Relaxed structures: Ta3Al5

One point defect at a time was put into Ta3Al5: Ta vacancy (site 1 of 3); Ta vacancy (site 3 of 3). The perfect cell has 32 atoms. Its lattice was held, and the atoms relaxed.

A neutral Ta vacancy (site 1 of 3) in Ta3Al5 (P4/mmm), 32-atom cell, relaxed in PBE (VASP):
{"group": "I4/mmm", "cell": {"a": 7.949, "c": 16.655}, "sites": [["Al", "4d", 0, 0.5, 0.25], ["Al", "4e", 0, 0, 0.2499], ["Al", "16n", 0, 0.2488, 0.1233], ["Al", "16n", 0, 0.2518, 0.3754], ["Ta", "2a", 0, 0, 0], ["Ta", "4c", 0, 0.5, 0], ["Ta", "8f", 0.25, 0.25, 0.25], ["Ta", "8h", 0.2433, 0.2433, 0.5]]}

A neutral Ta vacancy (site 3 of 3) in Ta3Al5 (P4/mmm), 32-atom cell, relaxed in PBE (VASP):
{"group": "I4/mmm", "cell": {"a": 7.949, "c": 16.655}, "sites": [["Al", "8f", 0.25, 0.25, 0.25], ["Al", "16n", 0, 0.2434, 0.1227], ["Al", "16n", 0, 0.2518, 0.3764], ["Ta", "2b", 0, 0, 0.5], ["Ta", "4c", 0, 0.5, 0], ["Ta", "4d", 0, 0.5, 0.25], ["Ta", "4e", 0, 0, 0.2518], ["Ta", "8h", 0.2467, 0.2467, 0]]}
